Relaxed structures: SbSe2

In SbSe2, a fraction x of the Se atoms was replaced by S. Every composition used one cell of 12 atoms with 8 of these sites, and the atoms and the lattice relaxed.

SbSe2 (C2/m), relaxed in HSE06+D3 (VASP):
{"group": "C2/m", "cell": {"a": 16.207, "b": 4.047, "c": 12.322, "beta": 125.37}, "sites": [["Sb", "4i", 0.1203, 0, 0.4219], ["Sb", "4i", 0.1879, 0, 0.0745], ["Se", "4i", 0.0333, 0.5, 0.9367], ["Se", "4i", 0.0885, 0.5, 0.5578], ["Se", "4i", 0.1637, 0, 0.8485], ["Se", "4i", 0.2061, 0.5, 0.3501]]}

SbSe2 (C2/m), relaxed in rVV10 (our DFT code):
{"group": "C2/m", "cell": {"a": 16.703, "b": 4.146, "c": 12.317, "beta": 126.74}, "sites": [["Sb", "4i", 0.1173, 0, 0.4121], ["Sb", "4i", 0.1916, 0, 0.0802], ["Se", "4i", 0.034, 0.5, 0.936], ["Se", "4i", 0.0889, 0.5, 0.5544], ["Se", "4i", 0.1582, 0, 0.8398], ["Se", "4i", 0.2062, 0.5, 0.3443]]}

Sb2Se3S (Cm), relaxed in rVV10 (our DFT code):
{"group": "Cm", "cell": {"a": 16.546, "b": 4.108, "c": 12.138, "beta": 126.62}, "sites": [["S", "2a", 0.29, 0, 0.6448], ["S", "2a", 0.3338, 0.5, 0.1475], ["Sb", "2a", 0.1197, 0, 0.4138], ["Sb", "2a", 0.1952, 0, 0.0831], ["Sb", "2a", 0.3077, 0.5, 0.9206], ["Sb", "2a", 0.3819, 0.5, 0.5929], ["Se", "2a", 0.0342, 0.5, 0.9385], ["Se", "2a", 0.0933, 0.5, 0.5597], ["Se", "2a", 0.156, 0, 0.8368], ["Se", "2a", 0.2081, 0.5, 0.3431], ["Se", "2a", 0.4144, 0, 0.4507], ["Se", "2a", 0.4658, 0, 0.0686]]}

Sb2Se3S (Cm), relaxed in r2SCAN+D3(BJ) (our DFT code):
{"group": "Cm", "cell": {"a": 16.141, "b": 4.021, "c": 12.047, "beta": 125.18}, "sites": [["S", "2a", 0.2893, 0, 0.6396], ["S", "2a", 0.3278, 0.5, 0.1419], ["Sb", "2a", 0.122, 0, 0.4187], ["Sb", "2a", 0.19, 0, 0.0782], ["Sb", "2a", 0.3108, 0.5, 0.9254], ["Sb", "2a", 0.3803, 0.5, 0.5858], ["Se", "2a", 0.0323, 0.5, 0.9388], ["Se", "2a", 0.0942, 0.5, 0.5625], ["Se", "2a", 0.1604, 0, 0.8431], ["Se", "2a", 0.2101, 0.5, 0.3471], ["Se", "2a", 0.4165, 0, 0.4482], ["Se", "2a", 0.4662, 0, 0.0708]]}

SbSeS (Cm), relaxed in rVV10 (our DFT code):
{"group": "Cm", "cell": {"a": 16.154, "b": 4.069, "c": 12.007, "beta": 125.88}, "sites": [["S", "2a", 0.0365, 0.5, 0.9519], ["S", "2a", 0.0845, 0.5, 0.5416], ["S", "2a", 0.213, 0.5, 0.3565], ["S", "2a", 0.3297, 0.5, 0.1453], ["Sb", "2a", 0.1212, 0, 0.413], ["Sb", "2a", 0.1883, 0, 0.0802], ["Sb", "2a", 0.3072, 0.5, 0.9191], ["Sb", "2a", 0.3865, 0.5, 0.5866], ["Se", "2a", 0.1525, 0, 0.834], ["Se", "2a", 0.2972, 0, 0.6613], ["Se", "2a", 0.4135, 0, 0.4361], ["Se", "2a", 0.4699, 0, 0.0744]]}

SbSeS (Cm), relaxed in r2SCAN+D3(BJ) (our DFT code):
{"group": "Cm", "cell": {"a": 15.751, "b": 3.982, "c": 11.915, "beta": 124.23}, "sites": [["S", "2a", 0.1757, 0, 0.86], ["S", "2a", 0.2849, 0, 0.639], ["S", "2a", 0.4154, 0, 0.455], ["S", "2a", 0.4651, 0, 0.0505], ["Sb", "2a", 0.1155, 0, 0.4194], ["Sb", "2a", 0.1886, 0, 0.0756], ["Sb", "2a", 0.3163, 0.5, 0.9247], ["Sb", "2a", 0.3767, 0.5, 0.5813], ["Se", "2a", 0.0297, 0.5, 0.9251], ["Se", "2a", 0.0854, 0.5, 0.566], ["Se", "2a", 0.2051, 0.5, 0.3443], ["Se", "2a", 0.3418, 0.5, 0.1592]]}

Sb2SeS3 (Cm), relaxed in rVV10 (our DFT code):
{"group": "Cm", "cell": {"a": 16.042, "b": 4.031, "c": 11.77, "beta": 126.3}, "sites": [["S", "2a", 0.1677, 0, 0.8543], ["S", "2a", 0.2079, 0.5, 0.3464], ["S", "2a", 0.286, 0, 0.642], ["S", "2a", 0.3422, 0.5, 0.1586], ["S", "2a", 0.4117, 0, 0.4497], ["S", "2a", 0.4653, 0, 0.0597], ["Sb", "2a", 0.1135, 0, 0.4008], ["Sb", "2a", 0.1997, 0, 0.0918], ["Sb", "2a", 0.3108, 0.5, 0.9228], ["Sb", "2a", 0.3785, 0.5, 0.5853], ["Se", "2a", 0.0332, 0.5, 0.9363], ["Se", "2a", 0.0835, 0.5, 0.5523]]}

Sb2SeS3 (Cm), relaxed in r2SCAN+D3(BJ) (our DFT code):
{"group": "Cm", "cell": {"a": 15.646, "b": 3.945, "c": 11.695, "beta": 124.64}, "sites": [["S", "2a", 0.0329, 0.5, 0.9378], ["S", "2a", 0.0894, 0.5, 0.5548], ["S", "2a", 0.1629, 0, 0.8472], ["S", "2a", 0.2157, 0.5, 0.3623], ["S", "2a", 0.291, 0, 0.6491], ["S", "2a", 0.3263, 0.5, 0.1399], ["Sb", "2a", 0.1237, 0, 0.4213], ["Sb", "2a", 0.1839, 0, 0.0718], ["Sb", "2a", 0.3047, 0.5, 0.9143], ["Sb", "2a", 0.3842, 0.5, 0.592], ["Se", "2a", 0.4179, 0, 0.4451], ["Se", "2a", 0.4674, 0, 0.0645]]}

SbS2 (C2/m), relaxed in rVV10 (our DFT code):
{"group": "C2/m", "cell": {"a": 15.672, "b": 3.993, "c": 11.652, "beta": 125.91}, "sites": [["S", "4i", 0.0326, 0.5, 0.9427], ["S", "4i", 0.0811, 0.5, 0.5475], ["S", "4i", 0.1621, 0, 0.847], ["S", "4i", 0.2105, 0.5, 0.3513], ["Sb", "4i", 0.1149, 0, 0.4078], ["Sb", "4i", 0.1923, 0, 0.0846]]}
